Relaxed structures: Hf2TiVN4

In Hf2TiVN4, one V atom in 4 was replaced by Sn or Bi. All runs used one cell of 32 atoms, in which the atoms and the lattice relaxed.

Sn substituting for V in Hf2TiVN4 (P2/m), 1 in 4, spin-polarized, relaxed in PBE:
{"group": "C2/m", "cell": {"a": 10.976, "b": 6.314, "c": 10.685, "beta": 109.89}, "sites": [["Hf", "4i", 0.2441, 0, 0.7432], ["Hf", "4i", 0.2486, 0.5, 0.7466], ["Hf", "8j", 0.001, 0.2456, 0.2572], ["N", "4i", 0.1261, 0, 0.8769], ["N", "4i", 0.1264, 0.5, 0.8768], ["N", "4i", 0.1274, 0.5, 0.3796], ["N", "4i", 0.1289, 0, 0.3808], ["N", "8j", 0.1239, 0.2523, 0.6188], ["N", "8j", 0.1258, 0.2498, 0.1236], ["Sn", "2b", 0, 0.5, 0], ["Ti", "4e", 0.25, 0.25, 0], ["Ti", "4f", 0.25, 0.25, 0.5], ["V", "2a", 0, 0, 0], ["V", "2c", 0, 0, 0.5], ["V", "2d", 0, 0.5, 0.5]]}

Bi substituting for V in Hf2TiVN4 (P2/m), 1 in 4, spin-polarized, relaxed in PBE:
{"group": "C2/m", "cell": {"a": 11.023, "b": 6.34, "c": 10.833, "beta": 109.63}, "sites": [["Bi", "2b", 0, 0.5, 0], ["Hf", "4i", 0.2439, 0, 0.7419], ["Hf", "4i", 0.2452, 0.5, 0.7383], ["Hf", "8j", 0.002, 0.2459, 0.2595], ["N", "4i", 0.1252, 0, 0.8752], ["N", "4i", 0.1277, 0, 0.3832], ["N", "4i", 0.1278, 0.5, 0.3804], ["N", "4i", 0.1304, 0.5, 0.8664], ["N", "8j", 0.1221, 0.2485, 0.6169], ["N", "8j", 0.1341, 0.238, 0.1346], ["Ti", "4e", 0.25, 0.25, 0], ["Ti", "4f", 0.25, 0.25, 0.5], ["V", "2a", 0, 0, 0], ["V", "2c", 0, 0, 0.5], ["V", "2d", 0, 0.5, 0.5]]}
